Relaxed structures: BaRuO3

A uniaxial stress strained BaRuO3 along [1-100]. Positive strain is tensile. The atoms and the rest of the lattice relaxed, so that the only stress is the imposed one.

BaRuO3 (R-3m), relaxed in r2SCAN (VASP):
{"group": "R-3m", "cell": {"a": 5.754, "c": 21.576}, "sites": [["Ba", "3a", 0, 0, 0], ["Ba", "6c", 0, 0, 0.2182], ["O", "9e", 0, 0.5, 0], ["O", "18h", 0.0212, 0.5106, 0.2254], ["Ru", "3b", 0, 0, 0.5], ["Ru", "6c", 0, 0, 0.3829]]}

BaRuO3 (R-3m), -0.75% uniaxial strain along [1-100], relaxed in r2SCAN (VASP):
{"group": "C2/m", "cell": {"a": 9.891, "b": 5.77, "c": 7.92, "beta": 114.59}, "sites": [["Ba", "2a", 0, 0, 0], ["Ba", "4i", 0.218, 0, 0.6547], ["O", "2b", 0, 0.5, 0], ["O", "4e", 0.25, 0.25, 0], ["O", "4i", 0.2156, 0.5, 0.6761], ["O", "8j", 0.0194, 0.2661, 0.3238], ["Ru", "2d", 0, 0.5, 0.5], ["Ru", "4i", 0.1171, 0.5, 0.8511]]}

BaRuO3 (R-3m), -0.75% uniaxial strain along [1-100], relaxed in PBEsol (Quantum ESPRESSO):
{"group": "C2/m", "cell": {"a": 9.797, "b": 5.715, "c": 7.89, "beta": 114.46}, "sites": [["Ba", "2a", 0, 0, 0], ["Ba", "4i", 0.2185, 0, 0.6561], ["O", "2b", 0, 0.5, 0], ["O", "4e", 0.25, 0.25, 0], ["O", "4i", 0.2161, 0.5, 0.6762], ["O", "8j", 0.0195, 0.2655, 0.3236], ["Ru", "2d", 0, 0.5, 0.5], ["Ru", "4i", 0.1172, 0.5, 0.8511]]}

BaRuO3 (R-3m), +0.75% uniaxial strain along [1-100], relaxed in r2SCAN (VASP):
{"group": "C2/m", "cell": {"a": 10.041, "b": 5.738, "c": 7.924, "beta": 114.99}, "sites": [["Ba", "2a", 0, 0, 0], ["Ba", "4i", 0.2184, 0, 0.6544], ["O", "2b", 0, 0.5, 0], ["O", "4e", 0.25, 0.25, 0], ["O", "4i", 0.2141, 0.5, 0.6764], ["O", "8j", 0.0192, 0.2657, 0.3237], ["Ru", "2d", 0, 0.5, 0.5], ["Ru", "4i", 0.1172, 0.5, 0.8517]]}

BaRuO3 (R-3m), +0.75% uniaxial strain along [1-100], relaxed in PBEsol (Quantum ESPRESSO):
{"group": "C2/m", "cell": {"a": 9.945, "b": 5.683, "c": 7.891, "beta": 114.83}, "sites": [["Ba", "2a", 0, 0, 0], ["Ba", "4i", 0.2187, 0, 0.6558], ["O", "2b", 0, 0.5, 0], ["O", "4e", 0.25, 0.25, 0], ["O", "4i", 0.2144, 0.5, 0.6766], ["O", "8j", 0.0194, 0.2652, 0.3235], ["Ru", "2d", 0, 0.5, 0.5], ["Ru", "4i", 0.1171, 0.5, 0.8517]]}

BaRuO3 (R-3m), +1.5% uniaxial strain along [1-100], relaxed in r2SCAN (VASP):
{"group": "C2/m", "cell": {"a": 10.116, "b": 5.723, "c": 7.926, "beta": 115.18}, "sites": [["Ba", "2a", 0, 0, 0], ["Ba", "4i", 0.2185, 0, 0.6543], ["O", "2b", 0, 0.5, 0], ["O", "4e", 0.25, 0.25, 0], ["O", "4i", 0.2133, 0.5, 0.6765], ["O", "8j", 0.019, 0.2656, 0.3236], ["Ru", "2d", 0, 0.5, 0.5], ["Ru", "4i", 0.1172, 0.5, 0.8519]]}

BaRuO3 (R-3m), +1.5% uniaxial strain along [1-100], relaxed in PBEsol (Quantum ESPRESSO):
{"group": "C2/m", "cell": {"a": 10.019, "b": 5.668, "c": 7.892, "beta": 115.01}, "sites": [["Ba", "2a", 0, 0, 0], ["Ba", "4i", 0.2187, 0, 0.6557], ["O", "2b", 0, 0.5, 0], ["O", "4e", 0.25, 0.25, 0], ["O", "4i", 0.2136, 0.5, 0.6767], ["O", "8j", 0.0193, 0.265, 0.3234], ["Ru", "2d", 0, 0.5, 0.5], ["Ru", "4i", 0.1171, 0.5, 0.852]]}

BaRuO3 (R-3m), +1.5% uniaxial strain along [1-100], other dimensions held, relaxed in r2SCAN (VASP):
{"group": "C2/m", "cell": {"a": 10.116, "b": 5.754, "c": 7.943, "beta": 115.12}, "sites": [["Ba", "2a", 0, 0, 0], ["Ba", "4i", 0.2187, 0, 0.6552], ["O", "2b", 0, 0.5, 0], ["O", "4e", 0.25, 0.25, 0], ["O", "4i", 0.213, 0.5, 0.6764], ["O", "8j", 0.0187, 0.2666, 0.3236], ["Ru", "2d", 0, 0.5, 0.5], ["Ru", "4i", 0.1172, 0.5, 0.8518]]}

BaRuO3 (R-3m), +1.5% uniaxial strain along [1-100], other dimensions held, relaxed in PBEsol (Quantum ESPRESSO):
{"group": "C2/m", "cell": {"a": 10.019, "b": 5.699, "c": 7.911, "beta": 114.97}, "sites": [["Ba", "2a", 0, 0, 0], ["Ba", "4i", 0.219, 0, 0.6568], ["O", "2b", 0, 0.5, 0], ["O", "4e", 0.25, 0.25, 0], ["O", "4i", 0.2134, 0.5, 0.6767], ["O", "8j", 0.019, 0.2661, 0.3235], ["Ru", "2d", 0, 0.5, 0.5], ["Ru", "4i", 0.1171, 0.5, 0.8519]]}
